Relaxed structures: CaY2Au3

Films of CaY2Au3 were cut with (110) or (101) faces. Each has the bulk's composition, and bare surfaces. Indices refer to the conventional cell of the ordered crystal (P4/mmm). On the cubic axes of the simpler crystal in which Ca and Y aren't told apart, (110) is of the type {110} and (101) is of the type {310}. The in-plane lattice was held at the bulk's, and all atoms relaxed.

CaY2Au3 (P4/mmm), relaxed in PBEsol:
{"group": "P4/mmm", "cell": {"a": 3.563, "c": 10.706}, "sites": [["Au", "1d", 0.5, 0.5, 0.5], ["Au", "2h", 0.5, 0.5, 0.1821], ["Ca", "1a", 0, 0, 0], ["Y", "2g", 0, 0, 0.3331]]}

CaY2Au3 (P4/mmm), relaxed in r2SCAN+SOC:
{"group": "P4/mmm", "cell": {"a": 3.584, "c": 10.809}, "sites": [["Au", "1d", 0.5, 0.5, 0.5], ["Au", "2h", 0.5, 0.5, 0.1822], ["Ca", "1a", 0, 0, 0], ["Y", "2g", 0, 0, 0.3328]]}

The (110) surface of CaY2Au3 (P4/mmm), 10.1 Å film, relaxed in r2SCAN:
24
Lattice="10.8297 0 0 0 5.0816 0 0 0 20.5517" pbc="T T F"
Ca 0 2.541 6.442
Y 3.621 2.541 6.449
Y 7.209 2.541 6.449
Au 1.938 0 6.682
Au 5.415 0 6.694
Au 8.892 0 6.682
Au 5.415 2.541 8.801
Au 2.008 2.541 8.914
Au 8.822 2.541 8.914
Ca 0 0 9.046
Y 3.616 0 9.042
Y 7.213 0 9.042
Ca 0 2.541 11.506
Y 3.616 2.541 11.51
Y 7.213 2.541 11.51
Au 2.008 0 11.638
Au 8.822 0 11.638
Au 5.415 0 11.751
Au 1.938 2.541 13.869
Au 5.415 2.541 13.858
Au 8.892 2.541 13.869
Ca 0 0 14.11
Y 3.621 0 14.103
Y 7.209 0 14.103

The (110) surface of CaY2Au3 (P4/mmm), 10.1 Å film, relaxed in PBEsol:
24
Lattice="10.7053 0 0 0 5.0387 0 0 0 20.5517" pbc="T T F"
Ca 0 2.519 6.463
Y 3.576 2.519 6.467
Y 7.13 2.519 6.467
Au 1.927 0 6.725
Au 5.353 0 6.737
Au 8.779 0 6.725
Au 5.353 2.519 8.799
Au 1.989 2.519 8.908
Au 8.717 2.519 8.908
Ca 0 0 9.061
Y 3.577 0 9.062
Y 7.128 0 9.062
Ca 0 2.519 11.49
Y 3.577 2.519 11.489
Y 7.128 2.519 11.489
Au 1.989 0 11.644
Au 8.717 0 11.644
Au 5.353 0 11.753
Au 1.927 2.519 13.827
Au 5.353 2.519 13.814
Au 8.779 2.519 13.827
Ca 0 0 14.089
Y 3.576 0 14.085
Y 7.13 0 14.085

The (110) surface of CaY2Au3 (P4/mmm), 10.1 Å film, relaxed in r2SCAN+SOC:
24
Lattice="10.8105 0 0 0 5.0683 0 0 0 20.5517" pbc="T T F"
Y 3.616 2.534 6.436
Y 7.195 2.534 6.436
Ca 0 2.534 6.461
Au 1.938 0 6.702
Au 5.405 0 6.706
Au 8.872 0 6.702
Au 5.405 2.534 8.773
Au 2.018 2.534 8.896
Au 8.792 2.534 8.896
Y 3.616 0 9.048
Y 7.195 0 9.048
Ca 0 0 9.057
Ca 0 2.534 11.495
Y 3.616 2.534 11.504
Y 7.195 2.534 11.504
Au 2.018 0 11.656
Au 8.792 0 11.656
Au 5.405 0 11.779
Au 1.938 2.534 13.85
Au 5.405 2.534 13.846
Au 8.872 2.534 13.85
Ca 0 0 14.091
Y 3.616 0 14.115
Y 7.195 0 14.115

The (101) surface of CaY2Au3 (P4/mmm), 10.1 Å film, relaxed in r2SCAN:
18
Lattice="11.4103 0 0 0 3.5932 0 0 0 22.0081" pbc="T T F"
Y 6.429 0 6.627
Au 1.006 1.797 6.625
Ca 10.106 0 7.554
Au 4.637 1.797 8.034
Y 2.334 0 8.541
Au 7.774 1.797 8.526
Au 0.1 1.797 9.746
Y 5.758 0 10.107
Ca 9.148 0 11.004
Au 3.443 1.797 11.004
Y 1.127 0 11.901
Au 6.785 1.797 12.262
Y 4.552 0 13.467
Au 10.521 1.797 13.482
Au 2.248 1.797 13.975
Ca 8.189 0 14.454
Y 0.456 0 15.381
Au 5.879 1.797 15.383

The (101) surface of CaY2Au3 (P4/mmm), 10.1 Å film, relaxed in PBEsol:
18
Lattice="11.2826 0 0 0 3.5629 0 0 0 22.0081" pbc="T T F"
Y 6.36 0 6.661
Au 1.021 1.781 6.684
Ca 10.002 0 7.567
Au 4.593 1.781 8.067
Y 2.307 0 8.575
Au 7.686 1.781 8.557
Au 0.098 1.781 9.74
Y 5.705 0 10.119
Ca 9.045 0 11.004
Au 3.404 1.781 11.004
Y 1.103 0 11.89
Au 6.71 1.781 12.268
Y 4.501 0 13.433
Au 10.404 1.781 13.451
Au 2.215 1.781 13.941
Ca 8.088 0 14.441
Y 0.448 0 15.347
Au 5.787 1.781 15.324

The (101) surface of CaY2Au3 (P4/mmm), 10.1 Å film, relaxed in r2SCAN+SOC:
18
Lattice="11.389 0 0 0 3.5838 0 0 0 22.0081" pbc="T T F"
Y 6.4 0 6.637
Au 0.994 1.792 6.64
Ca 10.085 0 7.563
Au 4.626 1.792 8.046
Y 2.325 0 8.538
Au 7.743 1.792 8.518
Au 0.106 1.792 9.747
Y 5.747 0 10.113
Ca 9.131 0 11.004
Au 3.436 1.792 11.004
Y 1.125 0 11.895
Au 6.766 1.792 12.261
Y 4.547 0 13.47
Au 10.518 1.792 13.49
Au 2.246 1.792 13.962
Ca 8.177 0 14.445
Y 0.472 0 15.371
Au 5.878 1.792 15.368
